Computed properties of HfTiFeIr (F-43m)

The starting structure is a calculated one from the Alexandria database (agm001293703).

Method
PBEsol: plane-wave DFT (GPAW), gave the structure
MACE-MPA-0: machine-learned potential, relaxed for itself
r2SCAN: meta-GGA DFT (VASP), at the PBEsol geometry
OFR2: meta-GGA DFT (VASP), at the PBEsol geometry

Computing times, on virtual CPUs of a shared AMD EPYC server
Method | k-points | One run
PBEsol (GPAW) | 10×10×10 | 89 s on 2 CPUs
r2SCAN (VASP) | 10×10×10 | not given
OFR2 (VASP) | 10×10×10 | not given
MS-PBEl (VASP) | 10×10×10 | not given
MACE-MPA-0 | n/a | under 1 s on 1 CPU
One run is the wall time to compute the 4-atom cell from scratch, at fixed geometry with those k-points, plus any analysis of its bands, orbitals and charges, which differs between methods.

OFR2 is an orbital-free form of r2SCAN, made for metals, which takes the density's Laplacian in place of the kinetic energy density. The density of states is a broadened average over interpolated bands, and can be 20% or more from the value at the Fermi level itself. Bulk HfTiFeIr was computed with parallel spins. At its relaxed geometry under PBEsol, the lower of two antiparallel starts ends about 20 meV per magnetic atom higher, and no other order was tried.

Structure
data_HfTiFeIr
_symmetry_space_group_name_H-M 'F-43m'
_symmetry_Int_Tables_number 216
_cell_length_a 6.224
_cell_length_b 6.224
_cell_length_c 6.224
_cell_angle_alpha 90
_cell_angle_beta 90
_cell_angle_gamma 90
loop_
_atom_site_label
_atom_site_fract_x
_atom_site_fract_y
_atom_site_fract_z
Ti1 0 0 0.5
Fe1 0.25 0.25 0.25
Hf1 0 0 0
Ir1 0.25 0.25 0.75

Properties
Formation energy (eV/atom): PBEsol gives −0.615, MACE-MPA-0 gives −0.628
Spin moment per atom (μB): PBEsol gives 0.22, r2SCAN gives 0.24, OFR2 gives 0.24
Volume per atom (Å³): PBEsol gives 15.07, MACE-MPA-0 gives 15.51
Bulk modulus (GPa): MACE-MPA-0 gives 173
Density of states at E_F (states/eV per atom): PBEsol gives 0.61, r2SCAN gives 0.42, OFR2 gives 0.52
Shear modulus (GPa): MACE-MPA-0 gives 65
Debye temperature from elasticity (K): MACE-MPA-0 gives 304
Highest phonon at Γ (cm⁻¹): MACE-MPA-0 gives 211

It has no band gap in PBEsol, and the states at the Fermi level are mainly Fe d and Ti d.

Stability
At 0 K, PBEsol in the program VASP finds no imaginary vibration at the zone centre.